YZrP2 (R-3m)

This crystal was built from YHfP2 (R-3m) by replacing Hf by Zr.

Method
Structure relaxed by r2SCAN in our DFT code. Relaxed separately: the hybrid HSE06 (our DFT code).

Computing times, on virtual CPUs of a shared AMD EPYC server
Method | k-points | One run
r2SCAN (our DFT code) | 11×11×11 | 39 s on 1 CPU
r2SCAN+SOC (our DFT code) | 11×11×11 | 58 s on 1 CPU
rMS-RPBEl (VASP) | 11×11×11 | not given
HSE06 (our DFT code) | 9×9×9 | 26 s on 4 CPUs
One run is the wall time to compute the 4-atom cell from scratch, at fixed geometry with those k-points, plus any analysis of its bands, orbitals and charges, which differs between methods.

The formation energy's elemental references include orthorhombic P. The plasma energy is the unscreened one, from the bands' slopes on the Fermi surface, which was sampled on a fine grid of its own, and not on the k-mesh. It is not the plasmon's energy, which is shifted by transitions between bands. Among metals that have been measured, Drude fits to optical data mostly come within 10% of such values for simple and noble metals. They are up to about 40% lower for transition metals and their compounds, and lower still for strongly correlated ones. The mean over directions is a root mean square. The resistivity is only the part that phonons cause in a perfect, ordered crystal, by the Boltzmann equation with harmonic phonons and no thermal expansion. In tests, half of 74 compounds measured 1.1 to 2 times r2SCAN's value, or 1.2 to 2.1 times PBEsol's, in part from their defects. A quarter measured more, carbides often several times as much, and a few about a third less than was computed. The mean over directions is the inverse of the mean conductivity, and is near a polycrystal's value. HSE06 tends to make a metal's bands too wide and its moments too large, so a GGA is often nearer to measurement.

Structure
The crystal is trigonal (R-3m). Its primitive cell in fractional coordinates:
a, b, c = 3.852, 3.852, 6.738 Å; α, β, γ = 90°, 106.61°, 120°
P 0.4898 0.2449 0.7348
P 0.5102 0.7551 0.2652
Y 0 0 0
Zr 0 0.5 0.5

Stability
At 0 K, r2SCAN finds no imaginary vibration in a supercell of 256 atoms.

Properties
Property | Method and value
Formation energy (eV/atom) | r2SCAN gives −1.712, HSE06 gives −1.697
Volume per atom (Å³) | r2SCAN gives 20.43, HSE06 gives 20.15
Resistivity from phonons at 300 K (mean over directions), in μΩ cm | r2SCAN gives 21.8
Drude plasma energy (mean over directions), in eV | r2SCAN gives 5.02

It has no band gap in r2SCAN, and the states at the Fermi level are mainly Zr d and Y d. It has none in HSE06 either.